Relaxed structures: WSnF5

Films of WSnF5 were cut with (100) or (110) faces. Each has the bulk's composition, and bare surfaces. Indices refer to the conventional cell of the ordered crystal (C2/c). The in-plane lattice was held at the bulk's, and all atoms relaxed.

WSnF5 (C2/c), relaxed in PBEsol (our DFT code) (doubtful: the cells may differ in a second way, such as a distortion that only some of them made, so their differences needn't come from the stated change):
{"group": "C2/c", "cell": {"a": 9.059, "b": 6.281, "c": 8.031, "beta": 112.02}, "sites": [["F", "4e", 0, 0.0741, 0.25], ["F", "8f", 0.0728, 0.3066, 0.0633], ["F", "8f", 0.2257, 0.0524, 0.5819], ["Sn", "4e", 0, 0.4035, 0.75], ["W", "4a", 0, 0, 0]]}

WSnF5 (C2/c), relaxed in r2SCAN+SOC (our DFT code) (doubtful: the cells may differ in a second way, such as a distortion that only some of them made, so their differences needn't come from the stated change):
{"group": "C2/c", "cell": {"a": 8.719, "b": 6.354, "c": 8.208, "beta": 109.34}, "sites": [["F", "4e", 0, 0.0409, 0.25], ["F", "8f", 0.059, 0.31, 0.074], ["F", "8f", 0.2339, 0.0554, 0.584], ["Sn", "4e", 0, 0.4476, 0.75], ["W", "4a", 0, 0, 0]]}

WSnF5 (C2/c), relaxed in LDA (SIESTA) (doubtful: the cells may differ in a second way, such as a distortion that only some of them made, so their differences needn't come from the stated change):
{"group": "C2/c", "cell": {"a": 8.65, "b": 6.029, "c": 7.943, "beta": 111.1}, "sites": [["F", "4e", 0, 0.0831, 0.25], ["F", "8f", 0.0979, 0.3074, 0.0684], ["F", "8f", 0.23, 0.0798, 0.5847], ["Sn", "4e", 0, 0.4098, 0.75], ["W", "4a", 0, 0, 0]]}

The (100) surface of WSnF5 (C2/c), 8.4 Å film, relaxed in r2SCAN (our DFT code) (doubtful: the cells may differ in a second way, such as a distortion that only some of them made, so their differences needn't come from the stated change):
28
Lattice="8.1781 0 0 0 6.2838 0 0 0 20.9944" pbc="T T F"
F 1.281 3.032 6.934
F 5.37 3.252 6.934
Sn 3.239 0.658 8.051
Sn 7.328 5.626 8.051
F 1.111 0.945 8.741
F 5.2 5.339 8.741
W 1.618 2.883 8.784
W 5.707 3.401 8.784
F 5.654 1.475 8.892
F 7.73 2.751 8.899
F 3.641 3.533 8.899
F 1.565 4.809 8.892
F 3.392 0.385 10.241
F 7.481 5.899 10.241
F 1.786 2.757 10.754
F 5.875 3.527 10.754
F 5.627 0.391 12.095
F 7.702 1.667 12.102
F 3.613 4.616 12.102
F 1.538 5.893 12.095
W 3.56 0.259 12.21
W 7.649 6.025 12.21
F 4.067 2.197 12.253
F 8.156 4.087 12.253
Sn 1.939 2.484 12.944
Sn 6.028 3.8 12.944
F 3.898 0.11 14.061
F 7.987 6.174 14.061

The (100) surface of WSnF5 (C2/c), 8.4 Å film, relaxed in PBEsol (our DFT code) (doubtful: the cells may differ in a second way, such as a distortion that only some of them made, so their differences needn't come from the stated change):
28
Lattice="8.0292 0 0 0 6.2749 0 0 0 20.9944" pbc="T T F"
F 1.264 3.051 6.917
F 5.278 3.224 6.917
Sn 3.271 0.697 8.015
Sn 7.285 5.578 8.015
F 1.1 0.944 8.7
F 5.114 5.331 8.7
F 5.55 1.466 8.808
W 1.619 2.866 8.763
W 5.633 3.409 8.763
F 1.535 4.809 8.808
F 7.598 2.725 8.877
F 3.583 3.55 8.877
F 3.361 0.368 10.28
F 7.375 5.907 10.28
F 1.723 2.769 10.715
F 5.738 3.505 10.715
F 5.515 0.413 12.118
F 1.501 5.862 12.118
W 3.465 0.272 12.232
F 7.563 1.672 12.186
F 3.549 4.603 12.186
W 7.48 6.003 12.232
F 3.984 2.194 12.294
F 7.999 4.081 12.294
Sn 1.813 2.44 12.979
Sn 5.828 3.835 12.979
F 3.82 0.087 14.077
F 7.835 6.188 14.077

The (100) surface of WSnF5 (C2/c), 8.4 Å film, relaxed in r2SCAN+SOC (our DFT code) (doubtful: the cells may differ in a second way, such as a distortion that only some of them made, so their differences needn't come from the stated change):
28
Lattice="8.2005 0 0 0 6.3549 0 0 0 20.9944" pbc="T T F"
F 1.325 3.059 6.921
F 5.426 3.296 6.921
Sn 3.265 0.665 8.07
Sn 7.365 5.69 8.07
F 1.136 0.96 8.745
F 5.236 5.395 8.745
W 1.637 2.911 8.773
W 5.737 3.444 8.773
F 5.657 1.508 8.878
F 7.766 2.783 8.882
F 3.665 3.572 8.882
F 1.557 4.846 8.878
F 3.408 0.382 10.247
F 7.509 5.973 10.247
F 1.784 2.796 10.747
F 5.884 3.559 10.747
F 5.627 0.394 12.112
F 7.736 1.669 12.116
F 3.635 4.686 12.116
F 1.527 5.96 12.112
W 3.555 0.266 12.221
F 4.056 2.217 12.249
F 8.156 4.138 12.249
W 7.656 6.089 12.221
Sn 1.927 2.512 12.924
Sn 6.028 3.843 12.924
F 3.867 0.119 14.073
F 7.967 6.236 14.073
